Relaxed structures: NiFe

One point defect at a time was put into strained NiFe: Fe vacancy; C interstitial. The perfect cell has 32 atoms. Its lattice was held, and the atoms relaxed.

NiFe (P4/mmm), under -4.5% of biaxial strain in the (001) plane, spin-polarized, relaxed in PBEsol (VASP):
{"group": "P4/mmm", "cell": {"a": 2.355, "c": 3.69}, "sites": [["Fe", "1a", 0, 0, 0], ["Ni", "1d", 0.5, 0.5, 0.5]]}

A neutral Fe vacancy in NiFe (P4/mmm), under -4.5% of biaxial strain in the (001) plane, 32-atom cell, spin-polarized, relaxed in PBEsol (VASP):
{"group": "I4/mmm", "cell": {"a": 9.422, "c": 7.38}, "sites": [["Fe", "2b", 0, 0, 0.5], ["Fe", "4c", 0, 0.5, 0], ["Fe", "8h", 0.2492, 0.2492, 0.5], ["Fe", "8i", 0, 0.2368, 0], ["Fe", "8j", 0, 0.2505, 0.5], ["Ni", "16k", 0.1251, 0.3749, 0.25], ["Ni", "16m", 0.1242, 0.1242, 0.2513]]}

A neutral C interstitial in NiFe (P4/mmm), under -4.5% of biaxial strain in the (001) plane, 32-atom cell, spin-polarized, relaxed in PBEsol (VASP):
{"group": "I4/mmm", "cell": {"a": 9.422, "c": 7.38}, "sites": [["C", "2a", 0, 0, 0], ["Fe", "8h", 0.1262, 0.1262, 0.5], ["Fe", "8h", 0.1359, 0.1359, 0], ["Fe", "16l", 0.1232, 0.376, 0.5], ["Ni", "4d", 0, 0.5, 0.25], ["Ni", "4e", 0, 0, 0.2569], ["Ni", "8f", 0.25, 0.25, 0.25], ["Ni", "16n", 0, 0.2514, 0.2511]]}
